Relaxed structures: Be2SeTe

In Be2SeTe, a fraction x of the Be atoms was replaced by Cu. Every composition used one cell of 8 atoms with 4 of these sites, and the atoms and the lattice relaxed.

Be2SeTe (I-42d), relaxed in PBEsol (VASP):
{"group": "I-42d", "cell": {"a": 5.377, "c": 10.735}, "sites": [["Be", "8d", 0.2217, 0.75, 0.625], ["Se", "4b", 0, 0, 0.5], ["Te", "4a", 0, 0, 0]]}

Be2SeTe (I-42d), relaxed in rSCAN (GPAW):
{"group": "I-42d", "cell": {"a": 5.412, "c": 10.812}, "sites": [["Be", "8d", 0.2224, 0.75, 0.625], ["Se", "4b", 0, 0, 0.5], ["Te", "4a", 0, 0, 0]]}

Be3CuSe2Te2 (C2), relaxed in PBEsol (VASP):
{"group": "C2", "cell": {"a": 12.131, "b": 5.42, "c": 5.375, "beta": 115.14}, "sites": [["Be", "2b", 0, 0.156, 0.5], ["Be", "4c", 0.2496, 0.6231, 0.7224], ["Cu", "2a", 0, 0.5902, 0], ["Se", "4c", 0.1312, 0.367, 0.3921], ["Te", "4c", 0.1266, 0.8868, 0.871]]}

BeCuSeTe (Cc), relaxed in PBEsol (VASP):
{"group": "Cc", "cell": {"a": 7.814, "b": 7.817, "c": 6.556, "beta": 124.51}, "sites": [["Be", "4a", 0.0135, 0.3897, 0.2501], ["Cu", "4a", 0.4828, 0.3629, 0.2504], ["Se", "4a", 0.1171, 0.3863, 0.9984], ["Te", "4a", 0.1366, 0.1307, 0.5011]]}

BeCuSeTe (Cc), relaxed in rSCAN (GPAW):
{"group": "Cc", "cell": {"a": 7.886, "b": 7.888, "c": 6.599, "beta": 124.55}, "sites": [["Be", "4a", 0.0134, 0.3902, 0.2501], ["Cu", "4a", 0.4836, 0.364, 0.2503], ["Se", "4a", 0.1164, 0.3865, 0.9984], ["Te", "4a", 0.1367, 0.1308, 0.5011]]}

BeCu3Se2Te2 (C2), relaxed in PBEsol (VASP):
{"group": "C2", "cell": {"a": 12.403, "b": 5.509, "c": 5.508, "beta": 115.59}, "sites": [["Be", "2b", 0, 0.5981, 0.5], ["Cu", "2a", 0, 0.1503, 0], ["Cu", "4c", 0.2499, 0.6269, 0.2824], ["Se", "4c", 0.1176, 0.3836, 0.3794], ["Te", "4c", 0.1218, 0.8653, 0.8657]]}

Cu2SeTe (I-42d), relaxed in PBEsol (VASP):
{"group": "I-42d", "cell": {"a": 5.601, "c": 11.172}, "sites": [["Cu", "8d", 0.2229, 0.75, 0.625], ["Se", "4b", 0, 0, 0.5], ["Te", "4a", 0, 0, 0]]}

Cu2SeTe (I-42d), relaxed in rSCAN (GPAW):
{"group": "I-42d", "cell": {"a": 5.651, "c": 11.243}, "sites": [["Cu", "8d", 0.2242, 0.75, 0.625], ["Se", "4b", 0, 0, 0.5], ["Te", "4a", 0, 0, 0]]}
